Relaxed structures: Mg4MnO5

One point defect at a time was put into Mg4MnO5: O vacancy (site 2 of 3); O vacancy (site 3 of 3); Mg vacancy (site 1 of 2). The perfect cell has 40 atoms. Its lattice was held, and the atoms relaxed.

A neutral O vacancy (site 2 of 3) in Mg4MnO5 (R-3m), 40-atom cell, spin-polarized, relaxed in PBE (VASP):
{"group": "R3m", "cell": {"a": 6.068, "c": 37.314}, "sites": [["Mg", "3a", 0, 0, 0.0986], ["Mg", "3a", 0, 0, 0.3005], ["Mg", "3a", 0, 0, 0.6997], ["Mg", "3a", 0, 0, 0.9009], ["Mg", "9b", 0.1669, 0.3338, 0.6342], ["Mg", "9b", 0.167, 0.3341, 0.0331], ["Mg", "9b", 0.1675, 0.3349, 0.4321], ["Mg", "9b", 0.1707, 0.3415, 0.2353], ["Mn", "3a", 0, 0, 0.4995], ["Mn", "9b", 0.172, 0.3441, 0.8338], ["O", "3a", 0, 0, 0.3986], ["O", "3a", 0, 0, 0.6014], ["O", "3a", 0, 0, 0.7973], ["O", "3a", 0, 0, 0.9996], ["O", "9b", 0.0001, 0.5, 0.3986], ["O", "9b", 0.0002, 0.5001, 0.9997], ["O", "9b", 0.1668, 0.3336, 0.5364], ["O", "9b", 0.1668, 0.3337, 0.1299], ["O", "9b", 0.1678, 0.3356, 0.9338]]}

A neutral O vacancy (site 3 of 3) in Mg4MnO5 (R-3m), 40-atom cell, spin-polarized, relaxed in PBE (VASP):
{"group": "R3m", "cell": {"a": 6.068, "c": 37.314}, "sites": [["Mg", "3a", 0, 0, 0.0983], ["Mg", "3a", 0, 0, 0.3005], ["Mg", "3a", 0, 0, 0.6994], ["Mg", "3a", 0, 0, 0.9018], ["Mg", "9b", 0.002, 0.501, 0.9013], ["Mg", "9b", 0.1667, 0.3334, 0.4316], ["Mg", "9b", 0.1668, 0.3336, 0.033], ["Mg", "9b", 0.1678, 0.3355, 0.6343], ["Mn", "3a", 0, 0, 0.5], ["Mn", "9b", 0.0005, 0.5003, 0.4998], ["O", "3a", 0, 0, 0.0002], ["O", "3a", 0, 0, 0.203], ["O", "3a", 0, 0, 0.399], ["O", "3a", 0, 0, 0.7967], ["O", "9b", 0, 0.5, 0.6012], ["O", "9b", 0, 0.5, 0.7969], ["O", "9b", 0.0007, 0.5003, 0.0003], ["O", "9b", 0.1667, 0.3335, 0.7322], ["O", "9b", 0.167, 0.3341, 0.5361]]}

A neutral Mg vacancy (site 1 of 2) in Mg4MnO5 (R-3m), 40-atom cell, spin-polarized, relaxed in PBE (VASP):
39
Lattice="0 -6.068 0 -5.2548 3.034 0.046 -3.6121 -0.0001 -12.4068" pbc="T T T"
Mn -6.243 -3.033 -12.353
O -5.397 -4.478 -11.125
O -7.902 -3.032 -11.103
O -5.395 -1.583 -11.124
O -7.983 0.001 -11.061
Mg -4.46 -3.032 -9.842
Mg -7.101 -1.508 -9.819
Mg -4.469 0.001 -9.85
Mg -7.101 1.511 -9.819
O -3.59 -4.561 -8.699
O -6.21 -3.032 -8.653
O -3.589 -1.505 -8.699
O -6.198 0.002 -8.676
Mg -2.696 -3.033 -7.367
Mg -5.324 -1.516 -7.374
Mg -2.695 0.001 -7.397
Mg -5.324 1.519 -7.374
O -4.428 -3.033 -6.223
O -7.07 -1.507 -6.2
O -4.437 0.001 -6.204
O -7.07 1.51 -6.2
Mg -6.178 -3.033 -4.967
Mg -3.579 -4.6 -4.884
Mg -3.579 -1.466 -4.885
Mg -6.119 0.001 -4.862
O -5.331 -1.584 -3.771
O -2.586 0.001 -3.795
O -5.331 1.585 -3.771
O -2.664 -3.033 -3.694
Mg -1.76 -4.582 -2.62
Mg -4.442 -3.033 -2.596
Mg -1.76 -1.485 -2.62
O -0.891 0.001 -1.331
O -1.117 -3.034 -1.079
O -3.403 -1.714 -1.059
O -3.404 1.713 -1.057
Mn -2.664 0 -0.062
Mn -5.245 -1.491 -0.039
Mn -5.244 1.489 -0.04
